MnFe2Co3Si6 (C2/m)

MnFe2Co3Si6 was built from MnCoSi2 (P4/mmm) by replacing 66.7% of the Mn by Fe in an ordered pattern.

How was it computed?
PBEsol: plane-wave DFT, gave the structure
PET-OMat-S: machine-learned potential, relaxed for itself

Computing times, on virtual CPUs of a shared AMD EPYC server
Method | k-points | One run
PBEsol | 8×8×6 | 3.3 min on 1 CPU
r2SCAN | 8×8×6 | 1.8 min on 2 CPUs
PET-OMat-S | n/a | under 1 s on 1 CPU
PBEsol+DMFT (w2dynamics) | 8×8×6 | not given
One run is the wall time to compute the 12-atom cell from scratch, at fixed geometry with those k-points, plus any analysis of its bands, orbitals and charges, which differs between methods. DMFT's k-points and times are for primitive cells, which can have fewer atoms, and one run covers its bands and all the iterations of its loop.

The formation energy's elemental references include antiferromagnetic fcc Mn. The density of states is a broadened average over interpolated bands, and can be 20% or more from the value at the Fermi level itself. Bulk MnFe2Co3Si6 was computed with parallel spins. At its relaxed geometry under PBEsol, one antiparallel start ends within 15 meV per magnetic atom, so the true order is left open.

What does the calculation predict?
Property | Method and value
Formation energy (eV/atom) | PBEsol gives −0.575, PET-OMat-S gives −0.456
Spin moment per atom (μB) | PBEsol gives 0.12
Volume per atom (Å³) | PBEsol gives 10.35, PET-OMat-S gives 10.65
Bulk modulus (GPa) | PBEsol gives 243, PET-OMat-S gives 218
Density of states within 0.4 eV of E_F (states/eV per atom) | PBEsol gives 0.56

It has no band gap in PBEsol, and the states at the Fermi level are mainly Co d and Fe d. Dynamical mean-field theory (PBEsol+DMFT in w2dynamics; U = 7.3 eV and J = 0.88 eV on Co d; U = 6.6 eV and J = 0.82 eV on Fe d; U = 6 eV and J = 0.76 eV on Mn d) describes the paramagnet at 600 K. Such results depend on U and J. The paramagnet is a Fermi liquid. It has a mass enhancement of 1.4 and no large unscreened d moment.

What is known of its stability?
At 0 K, PBEsol finds no imaginary vibration at the zone centre.

Where are the atoms?
{"space_group": "C2/m (No. 12)", "abc_angstrom": [7.781, 5.471, 6.127], "angles": [90, 107.83, 90], "sites": [["Si", "8j", 0.083, 0.2497, 0.3331], ["Si", "4e", 0.25, 0.25, 0], ["Fe", "4i", 0.3339, 0, 0.3377], ["Mn", "2a", 0, 0, 0], ["Co", "4i", 0.1668, 0, 0.6676], ["Co", "2b", 0, 0.5, 0]]}